In2Al2GaSb5 (C2)

In2Al2GaSb5 was built from In2Ga3As5 (C2; itself made from GaAs by substitution) by replacing 66.7% of the Ga by Al in an ordered pattern, then replacing As by Sb.

We optimised the atoms and lattice with plane-wave PBEsol in Quantum ESPRESSO, keeping the symmetry. We then ran the hybrid HSE06@PBE (GPAW) and SCAN (GPAW) on the result. For comparison we relaxed it with the machine-learned potential PET-OMat-S.

Computing times, on virtual CPUs of a shared server
Method | k-points | One run
PBEsol (Quantum ESPRESSO) | 5×5×4 | not given
SCAN (GPAW) | 5×5×4 | 26 min on 8 CPUs
HSE06@PBE (GPAW) | 3×3×2 | 5.8 min on 6 CPUs
PET-OMat-S | n/a | under 1 s on 1 CPU
One run is the wall time to compute the 10-atom cell from scratch, at fixed geometry with those k-points, plus any analysis of its bands, orbitals and charges, which differs between methods.

data_In2Al2GaSb5
_symmetry_space_group_name_H-M 'C2'
_symmetry_Int_Tables_number 5
_cell_length_a 14.012
_cell_length_b 6.283
_cell_length_c 9.911
_cell_angle_alpha 90
_cell_angle_beta 134.81
_cell_angle_gamma 90
loop_
_atom_site_label
_atom_site_fract_x
_atom_site_fract_y
_atom_site_fract_z
Al1 0.3966 0.4003 0.1935
Ga1 0 0.4009 0
Sb1 0.1946 0.164 0.0877
Sb2 0.0881 0.6487 0.2848
Sb3 0 0.1233 0.5
In1 0.2003 0.3999 0.6036

Al has 4 Sb at 2.66 to 2.67 Å; In has 4 Sb at 2.81 to 2.82 Å; Ga has 4 Sb at 2.65 to 2.66 Å.

Property | Method and value
Band gap (eV) | PBEsol gives 0.44, HSE06@PBE gives 1.15, SCAN gives 0.59
Formation energy (eV/atom) | PBEsol gives −0.102, PET-OMat-S gives −0.125
Volume per atom (Å³) | PBEsol gives 30.95, PET-OMat-S gives 32.52
Bulk modulus (GPa) | PET-OMat-S gives 43

In PBEsol the gap is direct; the valence edge is mainly Sb p; the conduction edge is mainly Sb s and In s.

At 0 K, PET-OMat-S finds no imaginary vibration in a supercell of 40 atoms.